Computed properties of W3Rh (Pm-3n)

W3Rh was built from Nb3Rh (Pm-3n) by replacing Nb by W.

Our DFT code relaxed the cell in r2SCAN, with our DFT code's soft PAW datasets, plane waves to 500 eV, Gaussian smearing of 0.1 eV. A copy was also relaxed with the hybrid HSE06 (our DFT code), PBEsol (our DFT code) and the hybrid HSE03+SOC (our DFT code).

Computing times, on virtual CPUs of a shared AMD EPYC server
Method | k-points | One run
r2SCAN (our DFT code) | 7×7×7 | 29 s on 1 CPU
r2SCAN (VASP) | 7×7×7 | not given
PBEsol (our DFT code) | 7×7×7 | 16 s on 1 CPU
r2SCAN+SOC (our DFT code) | 7×7×7 | 50 s on 1 CPU
TM (VASP) | 7×7×7 | not given
HSE03+SOC (our DFT code) | 6×6×6 | 68 s on 16 CPUs
HSE06 (our DFT code) | 6×6×6 | 31 s on 4 CPUs
One run is the wall time to compute the 8-atom cell from scratch, at fixed geometry with those k-points, plus any analysis of its bands, orbitals and charges, which differs between methods.

HSE06 tends to make a metal's bands too wide and its moments too large, so a GGA is often nearer to measurement. HSE03+SOC tends to make a metal's bands too wide and its moments too large, so a GGA is often nearer to measurement. HSE03 is the screened hybrid HSE with about the range that was first printed for it, which is shorter than HSE06's. The density of states is a broadened average over interpolated bands, and can be 20% or more from the value at the Fermi level itself.

data_W3Rh
_symmetry_space_group_name_H-M 'Pm-3n'
_symmetry_Int_Tables_number 223
_cell_length_a 4.978
_cell_length_b 4.978
_cell_length_c 4.978
_cell_angle_alpha 90
_cell_angle_beta 90
_cell_angle_gamma 90
loop_
_atom_site_label
_atom_site_fract_x
_atom_site_fract_y
_atom_site_fract_z
W1 0 0.5 0.25
Rh1 0 0 0

Property | r2SCAN | HSE06 | PBEsol | HSE03+SOC
Formation energy (eV/atom) | 0.090 | 0.113 | 0.054 | n/a
Volume per atom (Å³) | 15.42 | 15.28 | 15.24 | 15.35
Bulk modulus (GPa) | n/a | 320 | 316 | n/a
Density of states at E_F (states/eV per atom) | 1.04 | 0.75 | 1.11 | 0.81
Shear modulus (GPa) | n/a | 141 | 131 | n/a
Debye temperature from elasticity (K) | n/a | 377 | 364 | n/a
Highest phonon at Γ (cm⁻¹) | n/a | 253 | 261 | n/a

It has no band gap in r2SCAN, and the states at the Fermi level are mainly W d and Rh d. It has none in HSE03+SOC or HSE06 either. The machine-learned potential SevenNet-0 disagrees on the formation energy, giving −0.142 eV/atom.

At 0 K, PBEsol finds an imaginary vibration in a supercell of 64 atoms, which may only come from too few k-points, though HSE06 finds no imaginary vibration at the zone centre. In r2SCAN it is unstable against its elements.